Crystal record: Pt2AgCu3 (Pm)

This crystal was derived from Ni2AgCu3 (Pm; itself made from Cu by substitution) by replacing Ni by Pt.

Method
PBEsol: plane-wave DFT (VASP), gave the structure
MACE-MPA-0: machine-learned potential, relaxed for itself

Computing times, on virtual CPUs of a shared server
Method | k-points | One run
PBEsol (VASP) | 9×15×6 | 2.4 min on 2 CPUs
r2SCAN+rVV10 (VASP) | 9×15×6 | 7.5 min on 8 CPUs
MACE-MPA-0 | n/a | under 1 s on 1 CPU
One run is the wall time to compute the 6-atom cell from scratch, at fixed geometry with those k-points, plus any analysis of its bands, orbitals and charges, which differs between methods.

The density of states is a broadened average over interpolated bands, and can be 20% or more from the value at the Fermi level itself.

Structure
The crystal is monoclinic (Pm). Its primitive cell in extended XYZ format, in Å:
6
Lattice="4.6581 0 0.0192 0 2.7043 0 -0.107 0 6.4745" pbc="T T T"
Pt -0.103 0 6.381
Pt 2.244 1.352 6.472
Cu 3.743 1.352 4.277
Cu 3.065 0 2.213
Cu 1.536 0 4.338
Ag 0.731 1.352 2.265

Properties
Method | Formation energy (eV/atom) | Volume per atom (Å³) | Bulk modulus (GPa) | Density of states at E_F (states/eV per atom)
PBEsol | −0.059 | 13.59 | n/a | 0.36
MACE-MPA-0 | −0.058 | 14.32 | 165 | n/a

It has no band gap in PBEsol, and the states at the Fermi level are mainly Pt d and Cu d.

Stability
At 0 K, MACE-MPA-0 finds no imaginary vibration in a supercell of 48 atoms.